Relaxed structures: V2AlC

In V2AlC, one C atom in 8 was replaced by S or Cl. All runs used one cell of 32 atoms, in which the atoms and the lattice relaxed.

V2AlC (P63/mmc), relaxed in r2SCAN+D3(BJ):
{"group": "P6_3/mmc", "cell": {"a": 2.867, "c": 13.051}, "sites": [["Al", "2d", "1/3", "2/3", 0.75], ["C", "2a", 0, 0, 0], ["V", "4f", "1/3", "2/3", 0.0864]]}

V2AlC (P63/mmc), relaxed in HISS:
{"group": "P6_3/mmc", "cell": {"a": 2.843, "c": 12.99}, "sites": [["Al", "2c", "1/3", "2/3", 0.25], ["C", "2a", 0, 0, 0], ["V", "4f", "1/3", "2/3", 0.586]]}

S substituting for C in V2AlC (P63/mmc), 1 in 8, relaxed in r2SCAN:
{"group": "P-3m1", "cell": {"a": 5.851, "c": 13.122}, "sites": [["Al", "2d", "1/3", "2/3", 0.7451], ["Al", "6i", 0.1681, 0.3363, 0.2516], ["C", "1b", 0, 0, 0.5], ["C", "3e", 0, 0.5, 0], ["C", "3f", 0, 0.5, 0.5], ["S", "1a", 0, 0, 0], ["V", "2d", "1/3", "2/3", 0.0848], ["V", "2d", "1/3", "2/3", 0.4156], ["V", "6i", 0.1664, 0.3327, 0.5845], ["V", "6i", 0.1771, 0.3542, 0.9091]]}

S substituting for C in V2AlC (P63/mmc), 1 in 8, relaxed in PBEsol:
{"group": "P-3m1", "cell": {"a": 5.837, "c": 13.031}, "sites": [["Al", "2d", "1/3", "2/3", 0.7449], ["Al", "6i", 0.1681, 0.3361, 0.2515], ["C", "1b", 0, 0, 0.5], ["C", "3e", 0, 0.5, 0], ["C", "3f", 0, 0.5, 0.5], ["S", "1a", 0, 0, 0], ["V", "2d", "1/3", "2/3", 0.0844], ["V", "2d", "1/3", "2/3", 0.4162], ["V", "6i", 0.1664, 0.3328, 0.5838], ["V", "6i", 0.1774, 0.3549, 0.9096]]}

S substituting for C in V2AlC (P63/mmc), 1 in 8, relaxed in r2SCAN+D3(BJ):
{"group": "P-3m1", "cell": {"a": 5.816, "c": 13.06}, "sites": [["Al", "2d", "1/3", "2/3", 0.7451], ["Al", "6i", 0.1681, 0.3362, 0.2516], ["C", "1b", 0, 0, 0.5], ["C", "3e", 0, 0.5, 0], ["C", "3f", 0, 0.5, 0.5], ["S", "1a", 0, 0, 0], ["V", "2d", "1/3", "2/3", 0.0853], ["V", "2d", "1/3", "2/3", 0.4151], ["V", "6i", 0.1664, 0.3328, 0.5851], ["V", "6i", 0.1769, 0.3538, 0.9085]]}

S substituting for C in V2AlC (P63/mmc), 1 in 8, relaxed in HSE06:
{"group": "P-3m1", "cell": {"a": 5.833, "c": 12.952}, "sites": [["Al", "2d", "1/3", "2/3", 0.7459], ["Al", "6i", 0.1683, 0.3366, 0.2513], ["C", "1b", 0, 0, 0.5], ["C", "3e", 0, 0.5, 0], ["C", "3f", 0, 0.5, 0.5], ["S", "1a", 0, 0, 0], ["V", "2d", "1/3", "2/3", 0.0842], ["V", "2d", "1/3", "2/3", 0.4164], ["V", "6i", 0.1662, 0.3323, 0.5843], ["V", "6i", 0.176, 0.3521, 0.9098]]}

S substituting for C in V2AlC (P63/mmc), 1 in 8, relaxed in HISS:
{"group": "P-3m1", "cell": {"a": 5.796, "c": 12.893}, "sites": [["Al", "2d", "1/3", "2/3", 0.7456], ["Al", "6i", 0.1684, 0.3369, 0.2513], ["C", "1b", 0, 0, 0.5], ["C", "3e", 0, 0.5, 0], ["C", "3f", 0, 0.5, 0.5], ["S", "1a", 0, 0, 0], ["V", "2d", "1/3", "2/3", 0.085], ["V", "2d", "1/3", "2/3", 0.4162], ["V", "6i", 0.1661, 0.3322, 0.5846], ["V", "6i", 0.1754, 0.3509, 0.9097]]}

Cl substituting for C in V2AlC (P63/mmc), 1 in 8, relaxed in r2SCAN:
{"group": "P-3m1", "cell": {"a": 5.848, "c": 13.128}, "sites": [["Al", "2d", "1/3", "2/3", 0.7451], ["Al", "6i", 0.1681, 0.3362, 0.2516], ["C", "1b", 0, 0, 0.5], ["C", "3e", 0, 0.5, 0], ["C", "3f", 0, 0.5, 0.5], ["Cl", "1a", 0, 0, 0], ["V", "2d", "1/3", "2/3", 0.0844], ["V", "2d", "1/3", "2/3", 0.4154], ["V", "6i", 0.1664, 0.3328, 0.5845], ["V", "6i", 0.1779, 0.3557, 0.9089]]}

Cl substituting for C in V2AlC (P63/mmc), 1 in 8, relaxed in PBEsol:
{"group": "P-3m1", "cell": {"a": 5.831, "c": 13.034}, "sites": [["Al", "2d", "1/3", "2/3", 0.7452], ["Al", "6i", 0.168, 0.3361, 0.2516], ["C", "1b", 0, 0, 0.5], ["C", "3e", 0, 0.5, 0], ["C", "3f", 0, 0.5, 0.5], ["Cl", "1a", 0, 0, 0], ["V", "2d", "1/3", "2/3", 0.0841], ["V", "2d", "1/3", "2/3", 0.416], ["V", "6i", 0.1664, 0.3329, 0.5839], ["V", "6i", 0.1777, 0.3554, 0.9095]]}

Cl substituting for C in V2AlC (P63/mmc), 1 in 8, relaxed in r2SCAN+D3(BJ):
{"group": "P-3m1", "cell": {"a": 5.813, "c": 13.067}, "sites": [["Al", "2d", "1/3", "2/3", 0.745], ["Al", "6i", 0.1681, 0.3361, 0.2516], ["C", "1b", 0, 0, 0.5], ["C", "3e", 0, 0.5, 0], ["C", "3f", 0, 0.5, 0.5], ["Cl", "1a", 0, 0, 0], ["V", "2d", "1/3", "2/3", 0.0849], ["V", "2d", "1/3", "2/3", 0.4149], ["V", "6i", 0.1664, 0.3329, 0.5851], ["V", "6i", 0.1776, 0.3552, 0.9084]]}

Cl substituting for C in V2AlC (P63/mmc), 1 in 8, relaxed in HSE06:
{"group": "P-3m1", "cell": {"a": 5.832, "c": 12.948}, "sites": [["Al", "2d", "1/3", "2/3", 0.7459], ["Al", "6i", 0.1683, 0.3367, 0.2513], ["C", "1b", 0, 0, 0.5], ["C", "3e", 0, 0.5, 0], ["C", "3f", 0, 0.5, 0.5], ["Cl", "1a", 0, 0, 0], ["V", "2d", "1/3", "2/3", 0.0838], ["V", "2d", "1/3", "2/3", 0.4158], ["V", "6i", 0.1663, 0.3326, 0.5842], ["V", "6i", 0.1765, 0.3531, 0.9105]]}

Cl substituting for C in V2AlC (P63/mmc), 1 in 8, relaxed in HISS:
{"group": "P-3m1", "cell": {"a": 5.799, "c": 12.868}, "sites": [["Al", "2d", "1/3", "2/3", 0.7457], ["Al", "6i", 0.1684, 0.3369, 0.2512], ["C", "1b", 0, 0, 0.5], ["C", "3e", 0, 0.5, 0], ["C", "3f", 0, 0.5, 0.5], ["Cl", "1a", 0, 0, 0], ["V", "2d", "1/3", "2/3", 0.0842], ["V", "2d", "1/3", "2/3", 0.4158], ["V", "6i", 0.1662, 0.3324, 0.5844], ["V", "6i", 0.1759, 0.3518, 0.9105]]}
